Relaxed structures from a DFT study of Mo on Sr's site in SrTiO3 (Pm-3m)

They can include metastable forms and reference structures, such as a clean host or a free molecule. Learned potentials proposed many of the starting structures, and made any amorphous part.

A periodic cell (MoO36Sr11Ti12, charge +4), relaxed in r2SCAN:
60
Lattice="3.9067 7.8133 3.9067 3.9067 3.9067 -7.8133 -3.9067 7.8133 -3.9067" pbc="T T T"
Ti 1.875 9.833 -9.83
Ti 1.903 13.625 -9.806
O 1.858 11.731 -9.698
Sr 3.864 7.778 -7.851
Sr -0.004 11.707 -7.871
O 1.977 9.733 -7.797
O 1.924 13.709 -7.803
Sr 3.862 15.693 -7.85
O 2.593 3.912 -6.417
Ti 1.986 5.959 -5.862
O 3.945 6.135 -5.867
O -1.627 7.827 -5.922
O 1.757 7.771 -5.865
O 3.894 9.524 -5.881
Ti 5.713 9.594 -5.936
Ti 1.927 9.796 -5.924
O 0.007 9.954 -5.916
O 2.124 11.72 -5.886
O -0.01 13.491 -5.894
Ti 1.846 13.644 -5.921
Ti 5.667 13.834 -5.934
O 3.872 13.912 -5.901
O 1.756 15.678 -5.878
Ti -1.84 9.733 -5.788
O 3.94 17.353 -5.814
O 5.544 11.723 -5.608
Mo 6.904 11.713 -4.343
O 1.971 5.68 -3.98
O 5.825 13.574 -3.952
O 1.877 2.058 -3.902
O -1.827 5.842 -3.881
Sr 3.849 7.803 -3.884
O -1.76 9.792 -3.871
O 1.928 9.784 -3.907
O 5.853 9.864 -3.945
Sr 0.011 11.703 -3.935
Sr 3.649 11.725 -3.855
O 1.847 13.68 -3.86
Sr 3.888 15.652 -3.929
Sr -0.001 7.822 -3.844
Ti 1.896 5.828 -1.971
O 2.122 7.8 -2.015
Ti 1.9 9.763 -1.973
O 3.96 10.042 -1.983
O -1.686 11.753 -1.956
O 3.943 13.42 -1.981
O -1.716 3.872 -1.949
O 1.722 3.856 -1.875
O 0.049 6.003 -1.907
Ti 5.812 9.695 -1.928
O 1.734 11.771 -1.91
Ti 2.071 13.729 -1.921
O 0.051 9.626 -1.84
O -0.056 14.297 -1.49
Sr -0.045 7.809 -0.05
Sr 3.933 7.788 -0.043
Sr 3.866 11.74 0.006
O 2.073 5.957 0.057
O 2.12 9.645 0.083
O 3.922 9.107 2.518

A periodic cell (MoO36Sr11Ti12, charge +2, atomic moments summing to 1.8 μB), relaxed in r2SCAN:
60
Lattice="3.9067 7.8133 3.9067 3.9067 3.9067 -7.8133 -3.9067 7.8133 -3.9067" pbc="T T T"
Ti 1.874 9.843 -9.772
O 1.983 11.753 -9.649
O 2.02 15.673 -9.642
O 0.014 9.741 -9.417
Sr -0.003 7.826 -7.817
Sr 3.85 7.759 -7.846
O 2.151 9.747 -7.775
Sr 3.87 11.733 -7.846
Sr -0.002 11.757 -7.828
O 1.82 13.68 -7.775
Sr 3.887 15.621 -7.808
O 3.922 5.94 -5.958
O -0.032 9.773 -5.995
O 3.961 13.642 -6.013
Ti 2.013 5.841 -5.92
Ti 5.757 9.698 -5.95
Ti -1.946 9.797 -5.869
Ti 1.934 9.755 -5.879
Ti 1.906 13.66 -5.92
O 1.978 15.664 -5.91
O 1.947 7.85 -5.778
O 1.97 11.725 -5.833
O 1.931 3.949 -5.746
O -2.046 7.807 -5.74
O -0.007 13.634 -5.691
O -0.023 5.905 -5.612
O 3.933 9.782 -5.608
O 2.113 5.863 -3.863
Sr 3.865 7.779 -3.906
Sr -0.011 7.859 -3.912
O 1.789 9.824 -3.861
O 6.368 10.049 -3.892
Sr 0.013 11.735 -3.924
Sr 3.955 11.724 -3.94
O 2.152 13.696 -3.878
O 5.638 13.764 -3.851
O -1.709 9.852 -3.836
O -0.045 5.929 -2.182
O 3.974 9.791 -2.178
O 0.002 13.817 -2.179
O -1.857 3.916 -2.015
Ti 1.873 5.874 -2.025
Ti -1.968 9.741 -2.004
Ti 1.932 9.759 -1.979
Ti 5.902 9.82 -1.981
Ti 2.071 13.623 -2.02
O 1.792 3.876 -1.926
O 1.982 7.819 -1.924
O 1.942 11.763 -1.837
O 0.048 9.771 -1.735
O 0.005 1.616 -1.477
Mo -0.003 15.274 -0.832
Sr 3.926 7.83 -0.157
O 1.727 5.837 0.021
Sr 3.938 11.724 -0.04
O 1.445 13.935 0.011
O 2.23 9.736 0.051
O 5.639 9.746 0.064
Ti 1.916 9.801 1.915
O 2.062 7.802 2.056

A periodic cell (MoO36Sr11Ti12, charge +3, atomic moments summing to 0.9 μB), relaxed in r2SCAN:
60
Lattice="3.9067 7.8133 3.9067 3.9067 3.9067 -7.8133 -3.9067 7.8133 -3.9067" pbc="T T T"
Ti 1.871 9.826 -9.818
Ti 1.885 13.629 -9.805
O 1.857 11.724 -9.699
Sr -0.01 11.709 -7.872
Sr 3.858 11.712 -7.857
Sr 3.867 7.782 -7.834
O 2.029 9.734 -7.788
O 1.927 13.711 -7.801
Sr 3.857 15.69 -7.843
O 2.456 3.911 -6.283
O 3.959 6.107 -5.873
O -1.618 7.82 -5.901
O 1.793 7.777 -5.864
Ti 1.942 9.783 -5.917
O -0.002 9.944 -5.939
O 2.108 11.727 -5.881
O -0.016 13.501 -5.874
Ti 1.848 13.652 -5.919
Ti 5.7 13.804 -5.942
O 3.888 13.894 -5.893
O 1.771 15.678 -5.894
Ti 1.918 5.91 -5.847
O 3.922 9.57 -5.808
Ti -1.876 9.732 -5.794
O 5.578 11.72 -5.665
O 3.946 17.359 -5.744
Mo 6.899 11.762 -4.286
O 1.983 5.689 -3.962
O -1.889 5.842 -3.879
Sr -0.02 7.817 -3.866
Sr 3.847 7.796 -3.895
O -1.764 9.793 -3.875
O 1.897 9.789 -3.911
O 6.024 9.895 -3.926
Sr 0.004 11.699 -3.948
Sr 3.674 11.756 -3.867
O 5.886 13.577 -3.948
O 1.867 13.692 -3.874
Sr 3.882 15.627 -3.901
Ti 1.883 5.828 -1.979
O 0.034 6.007 -1.954
O 2.114 7.797 -2.017
Ti 1.883 9.767 -1.99
O 3.958 10.017 -2.036
O -1.71 11.758 -1.951
O 3.957 13.451 -1.971
O -1.719 3.866 -1.942
O 1.715 3.852 -1.885
Ti 5.804 9.723 -1.913
O 1.745 11.763 -1.924
Ti 1.902 13.763 -1.921
O 0.046 9.626 -1.836
O -0.032 14.188 -1.734
O 2.001 5.919 0.027
Sr 3.897 7.794 -0.039
O 5.74 9.857 0.009
Sr 3.837 11.758 -0.021
O 2.117 9.678 0.056
Ti 1.878 5.734 1.874
O 3.908 9.118 2.42

A periodic cell (MoO36Sr11Ti12, charge +4), relaxed in r2SCAN:
60
Lattice="3.9067 7.8133 3.9067 3.9067 3.9067 -7.8133 -3.9067 7.8133 -3.9067" pbc="T T T"
O 1.402 11.744 -10.007
Ti 1.86 13.801 -9.818
Ti 1.984 9.621 -9.688
O 2.106 9.789 -7.861
O 1.846 13.584 -7.876
Sr -0.017 11.745 -7.828
Mo 3.913 19.031 -7.353
O 2.463 3.919 -6.095
O 3.891 13.838 -6.061
O -1.756 7.849 -5.989
O 0 9.958 -6.028
O 5.635 11.734 -5.997
Ti 1.86 13.612 -5.95
O 1.801 15.628 -5.976
Ti 1.944 5.969 -5.941
O 3.892 6.192 -5.937
O 1.778 7.854 -5.874
O 2.095 11.725 -5.89
Ti 5.648 13.613 -5.887
Ti -1.765 9.761 -5.83
Ti 2.065 9.789 -5.808
O -0.039 13.514 -5.804
O 3.929 9.644 -5.693
O 3.916 17.394 -5.72
O 2.02 5.79 -3.964
Sr -0.018 7.861 -3.952
O 6.4 9.986 -3.958
O 2.094 13.682 -3.986
O 5.66 13.788 -3.965
Sr 3.846 7.798 -3.912
O 1.834 9.792 -3.928
O -1.759 9.901 -3.934
Sr 0.035 11.726 -3.918
Sr 3.898 11.742 -3.94
Sr 3.886 15.616 -3.911
O -0.008 13.757 -2.331
O -0.099 6.094 -2.197
O 3.989 9.946 -2.195
Ti 1.882 5.828 -2.054
Ti 1.925 13.71 -2.105
O -1.707 3.879 -2.035
O 1.628 3.86 -2.006
O 2.069 7.805 -2.005
Ti 5.791 9.659 -1.871
Ti 1.89 9.768 -1.941
O -1.821 11.767 -1.903
O 1.847 11.75 -1.923
O 3.907 13.533 -1.865
O 0.006 9.627 -1.847
O 1.75 5.836 -0.062
Sr -0.024 7.804 -0.072
Sr 3.859 7.776 -0.101
Sr -0.032 11.689 -0.079
Sr 3.88 11.739 -0.088
O 1.416 13.874 -0.062
Sr 0.015 3.92 0.001
O 2.217 9.758 0.006
O 5.628 9.792 -0.024
Ti 2.017 5.911 1.801
O 3.905 8.522 3.182

A periodic cell (MoO36Sr11Ti12, charge +3, atomic moments summing to 0.9 μB), relaxed in r2SCAN:
60
Lattice="3.9067 7.8133 3.9067 3.9067 3.9067 -7.8133 -3.9067 7.8133 -3.9067" pbc="T T T"
O -0.03 9.869 -9.721
Sr -0.001 11.74 -7.933
O 1.746 13.647 -7.896
Sr 3.89 8.008 -7.813
O 1.978 9.748 -7.829
Sr 3.839 15.646 -7.829
O 3.87 5.367 -6.458
O 3.869 13.409 -5.953
Ti 1.832 5.885 -5.895
O -0.024 6.092 -5.858
O 2.211 7.749 -5.902
O 5.597 7.785 -5.909
O -0.017 9.479 -5.912
Ti 2 9.804 -5.921
Ti -1.816 9.851 -5.947
O 3.926 10.005 -5.858
O 1.736 11.684 -5.873
Ti 1.85 13.7 -5.891
Ti 5.676 13.753 -5.946
O 2.097 15.563 -5.9
O 5.632 15.578 -5.887
O 2.09 5.839 -3.97
O -1.95 9.71 -3.953
Sr 0.021 11.701 -3.953
O 5.792 13.556 -3.96
Sr 3.883 15.647 -3.986
Sr -0.034 7.797 -3.926
Sr 3.887 7.831 -3.904
O 5.814 9.67 -3.909
O 1.898 9.752 -3.925
Sr 3.883 11.715 -3.913
O 1.963 13.738 -3.868
O 2.154 3.885 -1.993
O 0.021 5.679 -2.024
Ti -2.027 5.924 -2.045
Ti 1.917 5.892 -2.004
O -1.764 7.783 -1.954
O 1.765 7.801 -2.019
O 3.87 9.578 -1.994
Ti -1.884 9.746 -1.996
Ti 2.006 9.726 -2.026
Ti 5.863 9.823 -2.042
O 2.116 11.699 -1.955
O -0.028 13.316 -2.016
O 3.882 5.999 -1.893
O -0.047 9.923 -1.925
O 5.606 11.671 -1.884
Ti 1.849 13.578 -1.95
O -0.022 2.241 -1.695
O 1.345 15.637 -1.622
Mo -0.031 0.824 -0.467
Sr -0.039 7.788 -0.082
O 1.911 5.951 0.022
Sr 3.894 7.777 -0.043
O 2.019 9.647 0.028
O 5.75 9.629 0.045
Sr 3.868 11.707 -0.014
O 1.965 13.561 -0.001
Ti 1.976 5.78 1.953
O 2.535 7.814 2.264

A periodic cell (MoO36Sr11Ti12, charge +3, atomic moments summing to 0.9 μB), relaxed in r2SCAN:
60
Lattice="3.9067 7.8133 3.9067 3.9067 3.9067 -7.8133 -3.9067 7.8133 -3.9067" pbc="T T T"
O 1.51 11.744 -9.998
Ti 1.876 13.756 -9.819
Ti 1.974 9.662 -9.72
O 2.092 9.795 -7.866
Sr -0.012 11.74 -7.872
O 1.837 13.591 -7.87
Mo 3.905 19.078 -7.394
O 2.37 3.926 -6.088
O 3.889 13.846 -6.073
O 3.89 6.155 -5.951
O -1.743 7.852 -6
O 0.003 9.971 -6.045
O 5.614 11.735 -5.999
O 1.803 15.636 -5.978
Ti 1.945 5.934 -5.938
O 1.78 7.849 -5.88
O 2.106 11.728 -5.882
Ti 1.864 13.62 -5.934
Ti 5.65 13.619 -5.882
Ti -1.763 9.769 -5.833
Ti 2.052 9.779 -5.812
O -0.036 13.505 -5.803
O 3.919 9.633 -5.705
O 3.908 17.424 -5.748
O 2.027 5.791 -3.96
O 6.302 9.965 -3.964
O 2.089 13.68 -3.981
O 5.634 13.798 -3.968
Sr -0.016 7.837 -3.938
Sr 3.842 7.784 -3.921
O 1.817 9.787 -3.927
O -1.727 9.893 -3.938
Sr 0.034 11.735 -3.902
Sr 3.908 11.731 -3.921
Sr 3.885 15.634 -3.932
O -0.006 13.763 -2.296
O -0.076 6.07 -2.167
O 3.957 9.921 -2.186
Ti 1.938 13.718 -2.063
O 1.622 3.848 -2.005
O -1.718 3.888 -2.038
Ti 1.887 5.832 -2.031
O 2.072 7.797 -1.994
Ti 5.786 9.693 -1.909
Ti 1.901 9.769 -1.936
O 1.842 11.735 -1.931
O -1.831 11.755 -1.911
O 3.897 13.525 -1.852
O 0.007 9.62 -1.826
O 1.771 5.827 -0.06
Sr -0.023 7.793 -0.058
Sr 3.875 7.771 -0.091
Sr -0.03 11.725 -0.073
Sr 3.881 11.74 -0.081
O 1.51 13.865 -0.068
Sr 0.013 3.923 0.008
O 2.231 9.751 0.013
O 5.631 9.799 -0.033
Ti 2.017 5.901 1.848
O 3.9 8.582 3.129

A periodic cell (MoO78Sr25Ti26, charge +4), relaxed in r2SCAN:
130
Lattice="11.72 3.9067 0 0 11.72 -3.9067 3.9067 0 11.72" pbc="T T T"
Mo 11.74 15.102 -3.348
O 3.833 9.984 -2.133
O 1.428 11.726 -2.131
O 7.913 13.854 -2.142
O 2.137 7.806 -1.968
O 11.727 9.928 -1.976
O 9.616 11.702 -1.974
O 5.644 7.807 -1.908
O 7.82 9.549 -1.852
Ti 9.792 9.637 -1.928
Ti 5.884 9.735 -1.949
O 6.058 11.7 -1.938
Ti 2.016 9.623 -1.82
Ti 9.724 13.526 -1.814
O 11.737 13.478 -1.74
O 5.738 1.959 0.026
O 2.188 2.051 0.017
Sr 7.819 3.924 0.03
O 1.903 5.826 0.023
O 5.965 5.831 0.013
O 9.589 5.961 0
O 9.848 9.735 0.017
O 2.129 9.825 0.008
O 5.725 9.765 0.017
O 9.607 13.708 0.011
Sr 3.966 3.918 0.087
Sr 3.942 7.757 0.08
Sr 7.771 7.815 0.059
Sr 11.728 7.846 0.068
Sr 11.724 11.643 0.074
Sr 3.957 11.726 0.076
Sr 7.792 11.671 0.06
O 10.321 3.912 1.773
O 11.732 13.714 1.809
O 3.937 5.944 1.917
O 11.742 6.183 1.929
O 1.891 7.804 1.923
O 7.815 9.847 1.857
O 9.851 11.71 1.949
Ti 5.824 1.918 2.006
Ti 1.921 2.053 1.974
O 2.14 3.909 2.043
O 5.745 3.873 2.016
Ti 5.901 5.823 1.997
Ti 1.985 5.881 1.992
Ti 9.805 5.952 1.959
O 5.99 7.784 1.962
O 9.611 7.81 2.021
Ti 5.872 9.744 1.956
Ti 1.956 9.761 2.005
Ti 9.76 9.779 1.98
O 2.027 11.694 2.026
O 5.804 11.703 2.008
Ti 9.795 13.67 2.047
O 3.919 1.727 2.095
O 7.865 5.632 2.063
O 11.727 9.645 2.054
O 3.915 9.67 2.129
O 7.826 13.606 2.162
O 1.886 1.842 3.909
O 6.035 1.913 3.936
O 9.863 5.765 3.904
O 2.022 5.922 3.939
O 5.822 5.885 3.942
Sr 3.946 7.761 3.922
Sr 7.824 7.785 3.943
O 6.053 9.714 3.928
O 9.654 9.781 3.94
Sr 3.933 11.722 3.869
Sr 7.864 11.694 3.904
Sr 11.73 11.667 3.939
O 9.978 13.638 3.944
O 13.475 13.608 3.922
Sr 3.931 3.912 3.96
Sr 7.784 3.9 3.984
Sr 11.729 3.914 4.008
Sr 11.731 7.825 3.964
O 3.912 9.82 5.521
O 3.931 1.997 5.742
O 7.825 5.912 5.815
O 9.833 7.798 5.834
O 13.627 7.802 5.834
Ti 5.858 9.778 5.782
O 11.72 9.831 5.82
O 6.08 11.736 5.785
Ti 13.763 13.68 5.794
Ti 5.876 1.944 5.927
O 5.935 3.898 5.878
O 9.729 3.887 5.908
O 3.916 5.807 5.937
Ti 5.872 5.865 5.898
Ti 9.779 5.855 5.871
Ti 13.712 5.858 5.892
Ti 9.74 9.766 5.886
Ti 13.674 9.773 5.885
O 9.684 11.724 5.901
Ti 9.919 13.672 5.936
O 11.752 5.798 5.994
O 5.805 7.838 5.977
O 13.76 11.748 5.982
O 7.789 9.678 6.093
O 11.78 13.563 6.141
Sr 3.914 3.918 7.758
Sr 7.848 3.932 7.783
Sr 11.71 3.911 7.794
O 9.681 5.869 7.833
Sr 3.919 7.72 7.835
Sr 7.846 7.756 7.811
Sr 11.702 7.824 7.758
O 9.873 9.728 7.843
O 13.611 9.709 7.846
O 5.327 9.946 7.818
Sr 11.714 11.635 7.842
Sr 7.857 11.738 7.822
O 14.237 13.855 7.821
O 5.631 1.962 7.895
O 5.934 5.815 7.854
O 13.915 5.873 7.881
O 7.862 2.128 9.619
O 11.708 6.065 9.644
O 13.472 3.918 9.684
Ti 6.097 1.913 9.818
O 5.572 3.839 9.795
O 9.956 3.909 9.775
Ti 5.817 5.734 9.796
Ti 9.682 5.837 9.789
Ti 13.474 5.818 9.808
O 13.983 7.748 9.793
O 7.797 5.641 9.864
O 3.924 0.667 11.064

A periodic cell (MoO78Sr25Ti26, charge +2, atomic moments summing to 1.8 μB), relaxed in r2SCAN:
130
Lattice="11.72 3.9067 0 0 11.72 -3.9067 3.9067 0 11.72" pbc="T T T"
O 3.891 9.774 -2.188
O 7.88 13.689 -2.202
O 1.991 7.845 -2.064
O 9.761 11.747 -2.057
Ti 1.877 9.825 -1.959
Ti 5.818 9.756 -1.989
Ti 9.759 9.8 -1.959
O 5.845 7.794 -1.927
O 5.91 11.708 -1.941
Ti 9.809 13.73 -1.939
O 7.839 9.707 -1.807
O 2.02 11.737 -1.819
O 11.738 13.627 -1.607
O 5.683 1.957 0.018
Sr 3.928 3.935 0.039
Sr 7.836 3.934 0.018
O 6.003 5.849 0.021
O 1.854 5.908 0.003
Sr 3.907 7.787 -0.009
Sr 7.811 7.813 0.006
Sr 11.728 7.806 0.03
O 2.167 9.735 0.01
O 5.687 9.774 0.003
O 9.903 9.811 0
Sr 3.92 11.734 -0.021
Sr 7.829 11.701 -0.024
Sr 11.713 11.695 0.033
O 9.573 13.639 0.013
O 2.222 1.987 0.056
O 9.56 5.889 0.052
O 7.812 9.784 1.801
O 11.73 13.701 1.785
Ti 1.954 1.926 1.902
Ti 5.869 1.955 1.936
Ti 9.821 5.822 1.893
O 3.919 5.886 1.861
O 11.747 5.909 1.865
Ti 1.961 9.748 1.896
Ti 9.768 9.74 1.943
Ti 5.864 9.75 1.902
Ti 9.778 13.666 1.943
O 1.988 3.93 1.983
O 5.884 3.912 2.001
Ti 1.977 5.845 1.957
Ti 5.907 5.86 1.957
O 1.945 7.831 1.982
O 5.877 7.827 1.952
O 9.764 7.833 1.966
O 1.977 11.724 1.973
O 5.869 11.723 1.991
O 9.782 11.732 1.994
O 9.746 3.927 2.096
O 7.816 5.867 2.127
O 11.723 9.761 2.089
O 3.959 1.957 2.157
O 3.917 9.758 2.152
Sr 3.915 11.745 3.766
O 6.09 1.937 3.927
Sr 3.919 3.907 3.887
Sr 7.838 3.92 3.911
Sr 11.729 3.953 3.896
O 2.08 5.911 3.938
O 5.745 5.923 3.945
O 9.918 5.918 3.948
Sr 3.919 7.785 3.869
Sr 7.884 7.762 3.867
Sr 11.743 7.807 3.889
O 6.074 9.732 3.939
O 9.606 9.772 3.933
Sr 7.853 11.719 3.861
Sr 11.699 11.681 3.857
O 9.966 13.684 3.943
O 13.467 13.662 3.945
O 1.834 1.994 3.95
O 3.915 9.894 5.637
O 3.936 1.968 5.717
O 11.729 9.808 5.731
Ti 5.889 1.94 5.833
O 7.82 5.899 5.771
Ti 9.797 5.867 5.831
Ti 13.693 5.854 5.821
Ti 5.986 9.694 5.787
Ti 13.568 13.606 5.793
O 5.88 3.914 5.852
O 9.766 3.916 5.864
Ti 5.883 5.825 5.861
O 9.785 7.837 5.904
O 13.678 7.83 5.886
Ti 13.708 9.731 5.866
Ti 9.827 9.763 5.857
O 5.767 11.695 5.932
O 9.768 11.732 5.883
Ti 9.751 13.669 5.86
O 3.912 5.871 6.001
O 11.748 5.866 6.043
O 5.827 7.849 6.006
O 13.718 11.76 5.993
O 7.821 1.965 6.088
O 7.803 9.787 6.115
O 11.746 13.685 6.131
Mo 3.917 11.356 6.976
Sr 3.92 3.949 7.784
Sr 7.837 3.918 7.806
Sr 11.698 3.926 7.769
O 5.993 5.788 7.835
O 9.668 5.849 7.845
Sr 7.865 7.749 7.821
Sr 3.909 7.816 7.829
Sr 11.723 7.804 7.821
O 13.547 9.715 7.832
O 9.947 9.758 7.829
O 5.359 10.057 7.817
Sr 7.804 11.738 7.826
Sr 11.687 11.67 7.842
O 14.206 13.97 7.818
O 5.652 1.957 7.875
O 13.906 5.857 7.877
O 7.795 1.932 9.611
O 11.771 5.833 9.648
O 3.919 5.928 9.653
Ti 5.885 1.983 9.764
O 5.718 3.86 9.825
O 9.783 3.89 9.793
O 13.796 3.886 9.843
Ti 9.744 5.841 9.768
Ti 5.829 5.903 9.757
Ti 13.657 5.887 9.762
O 13.838 7.772 9.816
O 7.813 5.802 9.897
O 3.927 1.59 10.241

A periodic cell (MoO78Sr25Ti26, charge +3, atomic moments summing to 0.9 μB), relaxed in r2SCAN:
130
Lattice="11.72 3.9067 0 0 11.72 -3.9067 3.9067 0 11.72" pbc="T T T"
Mo 11.723 15.162 -3.429
O 3.852 9.963 -2.117
O 1.499 11.735 -2.138
O 7.867 13.837 -2.136
O 2.111 7.821 -1.993
Ti 5.863 9.744 -1.951
O 11.718 9.939 -1.999
O 6.037 11.697 -1.951
O 9.616 11.719 -1.998
O 5.646 7.804 -1.919
O 7.817 9.558 -1.869
Ti 1.995 9.666 -1.868
Ti 9.775 9.657 -1.943
Ti 9.708 13.57 -1.865
O 11.721 13.516 -1.8
O 5.714 1.958 0.01
O 2.196 2.063 -0.003
Sr 7.817 3.912 0.026
O 1.886 5.841 0.004
O 5.962 5.833 0.006
O 9.548 5.971 -0.012
Sr 7.757 7.825 0.045
O 9.839 9.747 -0.002
O 2.093 9.832 -0.016
O 5.732 9.767 0.005
Sr 7.789 11.686 0.042
Sr 11.707 11.669 0.044
O 9.61 13.722 -0.015
Sr 3.949 3.927 0.07
Sr 3.915 7.78 0.058
Sr 11.717 7.844 0.055
Sr 3.937 11.723 0.072
O 10.22 3.919 1.769
O 7.806 9.855 1.85
O 11.718 13.731 1.802
Ti 9.792 5.91 1.932
O 3.922 5.952 1.897
O 11.726 6.155 1.903
O 1.871 7.812 1.906
O 9.841 11.717 1.929
Ti 5.813 1.925 1.996
Ti 1.909 2.008 1.955
O 2.111 3.911 2.015
O 5.725 3.875 2.001
Ti 5.887 5.835 1.975
Ti 1.97 5.873 1.971
O 5.98 7.787 1.953
O 9.613 7.812 2.001
O 11.714 9.654 2.036
Ti 1.937 9.764 1.992
Ti 5.861 9.754 1.964
Ti 9.754 9.766 1.964
O 2.025 11.704 2.012
O 5.788 11.71 1.995
Ti 9.771 13.67 2.017
O 3.902 1.736 2.089
O 7.846 5.642 2.068
O 3.905 9.673 2.095
O 7.812 13.606 2.139
O 1.866 1.865 3.9
O 6.016 1.916 3.92
Sr 3.905 3.915 3.936
O 9.86 5.782 3.899
O 2.014 5.922 3.922
O 5.799 5.885 3.93
Sr 3.925 7.783 3.914
Sr 7.815 7.794 3.924
Sr 11.721 7.821 3.933
O 6.018 9.719 3.916
O 9.646 9.788 3.924
Sr 3.913 11.713 3.87
Sr 7.854 11.698 3.887
Sr 11.722 11.682 3.919
O 9.952 13.643 3.924
O 13.484 13.616 3.908
Sr 7.765 3.898 3.971
Sr 11.718 3.908 3.958
O 3.899 9.835 5.552
O 3.918 2.011 5.723
O 7.816 5.924 5.795
Ti 9.762 5.859 5.842
O 9.836 7.802 5.824
O 13.611 7.809 5.826
Ti 5.849 9.791 5.812
O 11.706 9.845 5.802
O 6.094 11.741 5.761
Ti 13.745 13.693 5.82
Ti 5.846 1.954 5.918
O 5.927 3.903 5.865
O 9.707 3.895 5.893
O 3.904 5.804 5.931
Ti 5.851 5.876 5.872
Ti 13.686 5.859 5.878
Ti 9.734 9.773 5.873
Ti 13.663 9.782 5.871
O 9.65 11.725 5.885
Ti 9.892 13.675 5.918
O 11.744 5.798 5.993
O 5.787 7.836 5.953
O 13.749 11.746 5.956
O 7.78 9.662 6.064
O 11.754 13.548 6.106
Sr 3.899 3.933 7.746
Sr 11.687 7.833 7.744
Sr 7.828 3.939 7.765
Sr 11.69 3.906 7.772
O 5.931 5.82 7.838
O 9.662 5.868 7.823
Sr 3.906 7.761 7.824
Sr 7.832 7.761 7.8
O 9.862 9.732 7.829
O 13.599 9.714 7.829
O 5.407 9.951 7.801
Sr 11.698 11.643 7.833
Sr 7.824 11.726 7.825
O 14.13 13.859 7.804
O 5.609 1.965 7.878
O 13.916 5.878 7.869
O 7.844 2.146 9.597
O 11.7 6.076 9.618
O 13.43 3.924 9.663
Ti 6.08 1.921 9.809
O 5.559 3.847 9.777
O 9.947 3.911 9.766
Ti 5.803 5.757 9.775
Ti 9.671 5.842 9.769
Ti 13.464 5.827 9.793
O 13.973 7.758 9.779
O 7.788 5.651 9.856
O 3.909 0.738 10.982

A periodic cell (MoO36Sr11Ti12, charge +4), relaxed in r2SCAN:
60
Lattice="3.9067 7.8133 3.9067 3.9067 3.9067 -7.8133 -3.9067 7.8133 -3.9067" pbc="T T T"
Mo 0.015 11.49 -11.065
O 1.645 11.698 -9.964
Ti 2.003 9.654 -9.701
O 0.004 9.713 -9.592
O 2.156 9.757 -7.863
O 1.753 13.58 -7.881
Sr -0.003 7.822 -7.817
Sr -0.008 11.735 -7.764
O 3.905 5.665 -6.228
O 2.258 3.886 -6.065
O 0.043 9.854 -6.056
O 3.872 13.795 -6.135
O -1.783 7.835 -6.023
O 1.866 15.637 -6.008
Ti 1.909 5.926 -5.877
O 1.992 7.795 -5.888
O 2.056 11.72 -5.89
Ti 1.876 13.633 -5.896
Ti 5.633 13.632 -5.873
O 5.829 7.82 -5.771
Ti -1.734 9.751 -5.811
Ti 2.092 9.794 -5.789
O -0.033 13.556 -5.769
O -0.005 5.769 -5.726
O 3.953 9.722 -5.635
O 2.101 5.795 -3.993
O 6.415 10.083 -3.957
O 2.102 13.685 -3.982
O 5.602 13.762 -4.009
Sr 0.019 7.848 -3.914
Sr 3.844 7.785 -3.881
O 1.812 9.775 -3.927
O -1.697 9.868 -3.945
Sr 0.057 11.725 -3.903
Sr 3.899 11.75 -3.893
O -0.018 13.679 -2.327
O -0.062 6.001 -2.224
O 3.957 9.873 -2.209
O -1.779 3.881 -2.077
O 1.702 3.828 -2.017
Ti 1.903 5.847 -1.953
O 2.023 7.793 -1.985
Ti 1.892 13.752 -2.015
Ti 5.809 9.677 -1.883
Ti 1.975 9.795 -1.9
Ti -1.917 9.859 -1.945
O 1.887 11.748 -1.901
O -0.009 9.674 -1.8
O 1.744 5.8 -0.061
Sr 3.886 7.774 -0.054
Sr 3.92 11.745 -0.052
O 1.402 13.985 -0.052
Sr 0.046 3.863 0.041
Sr -0.011 7.793 -0.048
O 2.262 9.756 -0.011
O 5.623 9.775 -0.036
Sr -0.009 11.791 -0.048
O 1.773 7.829 1.759
Ti 2.029 5.958 1.919
O 3.916 8.473 3.117

A periodic cell (MoO36Sr11Ti12, charge +4), relaxed in HSE06:
60
Lattice="3.9067 7.8133 3.9067 3.9067 3.9067 -7.8133 -3.9067 7.8133 -3.9067" pbc="T T T"
O 1.395 11.742 -10
Ti 1.834 13.823 -9.825
Ti 1.977 9.606 -9.671
O 2.109 9.784 -7.865
O 1.85 13.594 -7.878
Sr -0.02 11.737 -7.842
Mo 3.915 19 -7.32
O 2.479 3.914 -6.088
O 3.89 13.826 -6.056
Ti 1.94 5.985 -5.956
O -1.754 7.851 -5.988
O -0.002 9.947 -6.018
O 5.639 11.741 -6.002
Ti 1.844 13.608 -5.961
O 1.8 15.63 -5.97
O 3.894 6.206 -5.937
O 1.784 7.848 -5.872
O 2.081 11.731 -5.894
Ti 5.623 13.612 -5.887
Ti -1.74 9.761 -5.823
Ti 2.084 9.795 -5.793
O -0.033 13.528 -5.823
O 3.921 9.657 -5.707
O 3.921 17.386 -5.715
O 2.018 5.8 -3.965
O 6.411 9.98 -3.954
O 2.085 13.678 -3.979
O 5.65 13.79 -3.968
Sr -0.022 7.848 -3.939
Sr 3.84 7.81 -3.913
O 1.845 9.792 -3.936
O -1.757 9.905 -3.936
Sr 0.036 11.731 -3.919
Sr 3.906 11.732 -3.918
Sr 3.879 15.62 -3.914
O -0.014 13.758 -2.341
O -0.103 6.077 -2.188
O 4.007 9.934 -2.185
Ti 1.876 5.832 -2.079
Ti 1.925 13.717 -2.119
O -1.716 3.878 -2.031
O 1.655 3.863 -2.01
O 2.064 7.804 -2.01
O 0.018 9.64 -1.853
Ti 5.793 9.649 -1.857
Ti 1.873 9.772 -1.935
O -1.829 11.77 -1.913
O 1.854 11.752 -1.932
O 3.906 13.541 -1.868
O 1.761 5.839 -0.063
Sr -0.017 7.802 -0.079
Sr 3.852 7.778 -0.11
Sr -0.031 11.701 -0.08
Sr 3.878 11.733 -0.088
O 1.404 13.872 -0.059
Sr 0.026 3.927 -0.008
O 2.197 9.759 0.003
O 5.639 9.79 -0.024
Ti 2.036 5.928 1.779
O 3.902 8.48 3.226
